Relaxed structures: WMoCr2C2

In WMoCr2C2, every W atom was replaced by V, Nb or Ta. Each began in the structure of WMoCr2C2, and the atoms and the lattice relaxed within its symmetry.

WMoCr2C2 (Pm), relaxed in PBEsol (our DFT code):
{"group": "Pm", "cell": {"a": 4.536, "b": 2.902, "c": 5.004, "beta": 93.77}, "sites": [["C", "1a", 0.9995, 0, 0.0006], ["C", "1b", 0.5009, 0.5, 0.499], ["Cr", "1a", 0.2501, 0, 0.3469], ["Cr", "1a", 0.7493, 0, 0.6539], ["Mo", "1b", 0.7444, 0.5, 0.1655], ["W", "1b", 0.2558, 0.5, 0.834]]}

WMoCr2C2 (Pm), relaxed in LDA (VASP):
{"group": "Pm", "cell": {"a": 4.515, "b": 2.889, "c": 4.979, "beta": 93.98}, "sites": [["C", "1a", 0.9992, 0, 0.0008], ["C", "1b", 0.501, 0.5, 0.4988], ["Cr", "1a", 0.2502, 0, 0.3469], ["Cr", "1a", 0.7493, 0, 0.6539], ["Mo", "1b", 0.7444, 0.5, 0.1659], ["W", "1b", 0.2559, 0.5, 0.8336]]}

WMoCr2C2 (Pm), relaxed in rMS-RPBEl (VASP):
{"group": "Pm", "cell": {"a": 4.552, "b": 2.92, "c": 5.038, "beta": 93.52}, "sites": [["C", "1a", 0.9997, 0, 0.0006], ["C", "1b", 0.501, 0.5, 0.4991], ["Cr", "1a", 0.2492, 0, 0.3476], ["Cr", "1a", 0.7501, 0, 0.6537], ["Mo", "1b", 0.7445, 0.5, 0.1651], ["W", "1b", 0.2555, 0.5, 0.834]]}

WMoCr2C2 (Pm), relaxed in HSE03 (our DFT code):
{"group": "Pm", "cell": {"a": 4.511, "b": 2.9, "c": 5.016, "beta": 93.86}, "sites": [["C", "1a", 0.999, 0, 0.0006], ["C", "1b", 0.5013, 0.5, 0.4988], ["Cr", "1a", 0.2523, 0, 0.3454], ["Cr", "1a", 0.747, 0, 0.6558], ["Mo", "1b", 0.746, 0.5, 0.166], ["W", "1b", 0.2545, 0.5, 0.8335]]}

WMoCr2C2 (Pm), relaxed in HSE06 (our DFT code):
{"group": "Pm", "cell": {"a": 4.504, "b": 2.898, "c": 5.017, "beta": 93.84}, "sites": [["C", "1a", 0.999, 0, 0.0005], ["C", "1b", 0.5013, 0.5, 0.4988], ["Cr", "1a", 0.2525, 0, 0.3452], ["Cr", "1a", 0.7467, 0, 0.6559], ["Mo", "1b", 0.7461, 0.5, 0.166], ["W", "1b", 0.2543, 0.5, 0.8335]]}

VMoCr2C2 (Pm), relaxed in PBEsol (our DFT code):
{"group": "Pm", "cell": {"a": 4.443, "b": 2.864, "c": 4.938, "beta": 92.91}, "sites": [["C", "1a", 0.0112, 0, 0.992], ["C", "1b", 0.4944, 0.5, 0.5064], ["Cr", "1a", 0.2419, 0, 0.3496], ["Cr", "1a", 0.7532, 0, 0.6513], ["Mo", "1b", 0.7429, 0.5, 0.1591], ["V", "1b", 0.2565, 0.5, 0.8417]]}

VMoCr2C2 (Pm), relaxed in rMS-RPBEl (VASP):
{"group": "Pm", "cell": {"a": 4.466, "b": 2.883, "c": 4.985, "beta": 92.84}, "sites": [["C", "1a", 0.0109, 0, 0.9928], ["C", "1b", 0.4953, 0.5, 0.5061], ["Cr", "1a", 0.2404, 0, 0.3511], ["Cr", "1a", 0.7548, 0, 0.6502], ["Mo", "1b", 0.7431, 0.5, 0.1595], ["V", "1b", 0.2554, 0.5, 0.8403]]}

VMoCr2C2 (Pm), relaxed in HSE03 (our DFT code):
{"group": "Pm", "cell": {"a": 4.406, "b": 2.854, "c": 4.964, "beta": 92.82}, "sites": [["C", "1a", 0.0133, 0, 0.9911], ["C", "1b", 0.4944, 0.5, 0.5064], ["Cr", "1a", 0.2373, 0, 0.3542], ["Cr", "1a", 0.7553, 0, 0.6475], ["Mo", "1b", 0.7429, 0.5, 0.1582], ["V", "1b", 0.2567, 0.5, 0.8426]]}

NbMoCr2C2 (Pm), relaxed in PBEsol (our DFT code):
{"group": "Pm", "cell": {"a": 4.601, "b": 2.927, "c": 5.043, "beta": 95.07}, "sites": [["C", "1a", 0.9909, 0, 0.0035], ["C", "1b", 0.5045, 0.5, 0.4955], ["Cr", "1a", 0.2525, 0, 0.344], ["Cr", "1a", 0.7476, 0, 0.6525], ["Mo", "1b", 0.7509, 0.5, 0.1687], ["Nb", "1b", 0.2535, 0.5, 0.8359]]}

NbMoCr2C2 (Pm), relaxed in rMS-RPBEl (VASP):
{"group": "Pm", "cell": {"a": 4.626, "b": 2.946, "c": 5.075, "beta": 94.87}, "sites": [["C", "1a", 0.9912, 0, 0.0028], ["C", "1b", 0.5044, 0.5, 0.4958], ["Cr", "1a", 0.2521, 0, 0.3446], ["Cr", "1a", 0.7479, 0, 0.6522], ["Mo", "1b", 0.7517, 0.5, 0.1686], ["Nb", "1b", 0.2527, 0.5, 0.8359]]}

NbMoCr2C2 (Pm), relaxed in HSE03 (our DFT code):
{"group": "Pm", "cell": {"a": 4.597, "b": 2.932, "c": 5.033, "beta": 95.43}, "sites": [["C", "1a", 0.9902, 0, 0.0027], ["C", "1b", 0.5055, 0.5, 0.4954], ["Cr", "1a", 0.2555, 0, 0.3438], ["Cr", "1a", 0.7438, 0, 0.6542], ["Mo", "1b", 0.754, 0.5, 0.1688], ["Nb", "1b", 0.2511, 0.5, 0.8351]]}

TaMoCr2C2 (Pm), relaxed in PBEsol (our DFT code):
{"group": "Pm", "cell": {"a": 4.596, "b": 2.927, "c": 5.043, "beta": 94.81}, "sites": [["C", "1a", 0.9919, 0, 0.0037], ["C", "1b", 0.5048, 0.5, 0.4955], ["Cr", "1a", 0.2533, 0, 0.3433], ["Cr", "1a", 0.7464, 0, 0.6541], ["Mo", "1b", 0.7502, 0.5, 0.1688], ["Ta", "1b", 0.2534, 0.5, 0.8347]]}

TaMoCr2C2 (Pm), relaxed in LDA (VASP):
{"group": "Pm", "cell": {"a": 4.572, "b": 2.913, "c": 5.017, "beta": 95.03}, "sites": [["C", "1a", 0.9917, 0, 0.0038], ["C", "1b", 0.5048, 0.5, 0.4954], ["Cr", "1a", 0.253, 0, 0.3436], ["Cr", "1a", 0.7469, 0, 0.6537], ["Mo", "1b", 0.7502, 0.5, 0.1692], ["Ta", "1b", 0.2535, 0.5, 0.8344]]}

TaMoCr2C2 (Pm), relaxed in rMS-RPBEl (VASP):
{"group": "Pm", "cell": {"a": 4.617, "b": 2.945, "c": 5.073, "beta": 94.61}, "sites": [["C", "1a", 0.9921, 0, 0.003], ["C", "1b", 0.5048, 0.5, 0.4958], ["Cr", "1a", 0.2527, 0, 0.344], ["Cr", "1a", 0.7469, 0, 0.6538], ["Mo", "1b", 0.7506, 0.5, 0.1685], ["Ta", "1b", 0.2529, 0.5, 0.8349]]}

TaMoCr2C2 (Pm), relaxed in HSE03 (our DFT code):
{"group": "Pm", "cell": {"a": 4.593, "b": 2.934, "c": 5.032, "beta": 95.21}, "sites": [["C", "1a", 0.9909, 0, 0.0032], ["C", "1b", 0.5062, 0.5, 0.4951], ["Cr", "1a", 0.2568, 0, 0.3425], ["Cr", "1a", 0.7423, 0, 0.6567], ["Mo", "1b", 0.7529, 0.5, 0.169], ["Ta", "1b", 0.2509, 0.5, 0.8334]]}

TaMoCr2C2 (Pm), relaxed in HSE06 (our DFT code):
{"group": "Pm", "cell": {"a": 4.589, "b": 2.933, "c": 5.029, "beta": 95.22}, "sites": [["C", "1a", 0.9908, 0, 0.0031], ["C", "1b", 0.5063, 0.5, 0.4951], ["Cr", "1a", 0.2571, 0, 0.3423], ["Cr", "1a", 0.7421, 0, 0.6572], ["Mo", "1b", 0.753, 0.5, 0.169], ["Ta", "1b", 0.2507, 0.5, 0.8333]]}
